Relaxed structures: La2Pd3AuP4

One point defect at a time was put into La2Pd3AuP4: P-on-Pd antisite (4-fold site); Au-on-Pd antisite (4-fold site); P-on-Au antisite. The perfect cell has 40 atoms. Its lattice was held, and the atoms relaxed.

La2Pd3AuP4 (P-4m2), relaxed in r2SCAN:
{"group": "P-4m2", "cell": {"a": 4.381, "c": 9.608}, "sites": [["Au", "1b", 0.5, 0.5, 0], ["La", "2g", 0, 0.5, 0.2575], ["P", "1c", 0.5, 0.5, 0.5], ["P", "1d", 0, 0, 0.5], ["P", "2g", 0, 0.5, 0.8616], ["Pd", "1a", 0, 0, 0], ["Pd", "2g", 0, 0.5, 0.6089]]}

La2Pd3AuP4 (P-4m2), relaxed in PBEsol:
{"group": "P-4m2", "cell": {"a": 4.324, "c": 9.535}, "sites": [["Au", "1b", 0.5, 0.5, 0], ["La", "2g", 0, 0.5, 0.2579], ["P", "1c", 0.5, 0.5, 0.5], ["P", "1d", 0, 0, 0.5], ["P", "2g", 0, 0.5, 0.8621], ["Pd", "1a", 0, 0, 0], ["Pd", "2g", 0, 0.5, 0.6111]]}

A neutral P-on-Pd antisite (4-fold site) in La2Pd3AuP4 (P-4m2), 40-atom cell, relaxed in r2SCAN:
40
Lattice="0 8.7627 0 -8.7627 0 0 4.3814 4.3814 9.6077" pbc="T T T"
Pd -0.034 4.357 0.03
Au -2.334 6.597 0.001
P -2.198 4.387 1.334
P -6.411 8.848 1.275
P -6.583 4.412 1.383
P -2.384 8.793 1.382
La -0.043 6.603 2.403
La -4.362 2.239 2.481
La -0.019 2.182 2.468
La -4.389 6.574 2.503
Pd -6.56 8.778 3.7
Pd -6.588 4.388 3.78
Pd -2.193 4.397 3.763
Pd -2.228 8.784 3.772
P -6.57 2.189 4.797
P -2.213 2.214 4.82
P -4.39 4.385 4.839
P -0.001 4.383 4.797
P -2.207 6.589 4.797
P 2.168 6.594 4.774
P -4.407 8.789 4.797
P -0.003 8.772 4.756
Pd -4.402 6.61 5.822
Pd -0.015 6.574 5.831
Pd -0.006 10.97 5.814
Pd -4.396 10.942 5.894
La 2.2 4.401 7.126
La 2.143 8.744 7.113
La -2.192 8.771 7.091
La -2.221 4.425 7.191
P -4.411 6.766 8.212
P -0.03 10.965 8.211
P -0.005 6.58 8.26
P -4.467 10.792 8.319
Pd 0.025 4.416 9.564
Au 2.305 6.459 9.601
Au -2.215 6.716 9.593
Pd 0.095 8.668 9.601
Au -2.064 10.828 9.601
P -3.906 12.669 9.601

A neutral P-on-Pd antisite (4-fold site) in La2Pd3AuP4 (P-4m2), 40-atom cell, relaxed in PBEsol:
40
Lattice="0 8.6488 0 -8.6488 0 0 4.3244 4.3244 9.5345" pbc="T T T"
Pd 0.01 4.297 0.033
Au -2.271 6.518 0.005
P -2.153 4.333 1.309
P -6.465 4.363 1.349
P -6.323 8.736 1.289
P -2.335 8.68 1.359
La -0.016 2.144 2.448
La -0.031 6.518 2.405
La -4.312 2.203 2.46
La -4.331 6.48 2.479
Pd -6.502 4.329 3.72
Pd -2.16 4.337 3.704
Pd -6.469 8.66 3.672
Pd -2.19 8.665 3.717
P 2.143 6.503 4.747
P 0.001 8.654 4.732
P -6.488 2.164 4.761
P -2.178 2.182 4.774
P -4.329 4.324 4.789
P 0 4.325 4.761
P -2.173 6.498 4.761
P -4.338 8.663 4.761
Pd -4.34 6.515 5.804
Pd -0.012 6.485 5.817
Pd -4.335 10.794 5.849
Pd -0.004 10.827 5.801
La -2.155 8.656 7.042
La 2.181 4.341 7.073
La -2.194 4.356 7.116
La 2.122 8.637 7.061
P -0.008 6.478 8.212
P -4.355 6.66 8.162
P -4.411 10.648 8.232
P -0.038 10.79 8.172
Pd 0.028 4.315 9.488
Au 2.229 6.42 9.528
Au -2.194 6.596 9.516
Pd 0.059 8.59 9.528
Au -2.105 10.755 9.528
P -3.931 12.581 9.528

A neutral Au-on-Pd antisite (4-fold site) in La2Pd3AuP4 (P-4m2), 40-atom cell, relaxed in r2SCAN:
{"group": "I-4m2", "cell": {"a": 8.763, "c": 19.215}, "sites": [["Au", "2a", 0, 0, 0], ["Au", "8g", 0.2439, 0.2439, 0.5], ["La", "8i", 0, 0.2493, 0.6296], ["La", "8i", 0, 0.2516, 0.1287], ["P", "2c", 0, 0.5, 0.25], ["P", "2d", 0, 0.5, 0.75], ["P", "4e", 0, 0, 0.2493], ["P", "8h", 0.2497, 0.2503, 0.75], ["P", "8i", 0, 0.25, 0.4296], ["P", "8i", 0, 0.2556, 0.9306], ["Pd", "2b", 0, 0, 0.5], ["Pd", "4f", 0, 0.5, 0.0004], ["Pd", "8i", 0, 0.2497, 0.8045], ["Pd", "8i", 0, 0.2499, 0.3038]]}

A neutral Au-on-Pd antisite (4-fold site) in La2Pd3AuP4 (P-4m2), 40-atom cell, relaxed in PBEsol:
{"group": "I-4m2", "cell": {"a": 8.649, "c": 19.069}, "sites": [["Au", "2a", 0, 0, 0], ["Au", "8g", 0.2456, 0.2456, 0.5], ["La", "8i", 0, 0.2491, 0.6297], ["La", "8i", 0, 0.2514, 0.1291], ["P", "2c", 0, 0.5, 0.25], ["P", "2d", 0, 0.5, 0.75], ["P", "4e", 0, 0, 0.2494], ["P", "8h", 0.2497, 0.2503, 0.75], ["P", "8i", 0, 0.2497, 0.4301], ["P", "8i", 0, 0.2564, 0.9307], ["Pd", "2b", 0, 0, 0.5], ["Pd", "4f", 0, 0.5, 0.0006], ["Pd", "8i", 0, 0.2498, 0.8056], ["Pd", "8i", 0, 0.2499, 0.305]]}

A neutral P-on-Au antisite in La2Pd3AuP4 (P-4m2), 40-atom cell, relaxed in r2SCAN:
40
Lattice="0 8.7627 0 -8.7627 0 0 4.3814 4.3814 9.6077" pbc="T T T"
Pd -0.047 0.108 0
Pd -0.047 4.278 0
Au -2.086 6.574 0.009
Au -2.067 2.193 0.097
P -2.312 4.387 1.332
P -2.312 8.761 1.332
P -6.729 4.469 1.373
P -6.729 8.68 1.373
La -4.447 2.193 2.448
La -4.394 6.574 2.45
La 0.054 2.193 2.474
La -0.037 6.574 2.48
Pd -6.587 4.415 3.779
Pd -2.213 4.375 3.762
Pd -6.587 8.734 3.779
Pd -2.213 8.774 3.762
P -2.188 2.193 4.802
P 2.181 2.193 4.803
P -4.406 4.385 4.811
P -0.03 4.37 4.805
P -6.557 6.574 4.803
P -2.209 6.574 4.804
P -4.406 8.763 4.811
P -0.03 8.779 4.805
Pd 0.013 6.574 5.804
Pd -4.406 6.574 5.879
Pd -4.379 10.956 5.851
Pd -0.027 10.956 5.875
La 2.209 4.351 7.139
La 2.209 8.797 7.139
La -2.251 4.423 7.157
La -2.251 8.725 7.157
P 0.314 6.574 8.156
P -4.409 6.574 8.291
P -4.314 10.956 8.285
P 0.073 10.956 8.309
P -1.477 6.574 9.357
Pd -0.255 4.455 9.558
Pd -0.255 8.694 9.558
Au -2.122 10.956 9.6

A neutral P-on-Au antisite in La2Pd3AuP4 (P-4m2), 40-atom cell, relaxed in PBEsol:
40
Lattice="0 8.6488 0 -8.6488 0 0 4.3244 4.3244 9.5345" pbc="T T T"
Pd -0.052 0.079 0
Pd -0.052 4.25 0
Au -2.065 6.489 0.007
Au -2.052 2.164 0.068
P -2.281 4.331 1.307
P -6.63 4.396 1.341
P -6.63 8.581 1.341
P -2.281 8.647 1.307
La -4.378 2.164 2.441
La -4.334 6.489 2.437
La 0.047 2.164 2.451
La -0.035 6.489 2.465
Pd -2.183 4.317 3.705
Pd -6.497 4.354 3.72
Pd -6.497 8.624 3.72
Pd -2.183 8.66 3.705
P -2.162 2.164 4.763
P 2.156 2.164 4.766
P -4.345 4.328 4.777
P -0.025 4.313 4.763
P -6.474 6.489 4.77
P -2.181 6.489 4.76
P -4.345 8.649 4.777
P -0.025 8.664 4.763
Pd 0.006 6.489 5.786
Pd -4.321 10.813 5.832
Pd -0.025 10.813 5.846
Pd -4.343 6.489 5.857
La 2.171 4.301 7.078
La -2.208 4.363 7.095
La -2.208 8.615 7.095
La 2.171 8.676 7.078
P 0.268 6.489 8.122
P -4.317 6.489 8.244
P -4.251 10.813 8.23
P 0.077 10.813 8.246
P -1.565 6.489 9.362
Pd -0.224 4.406 9.496
Pd -0.224 8.572 9.496
Au -2.086 10.813 9.528
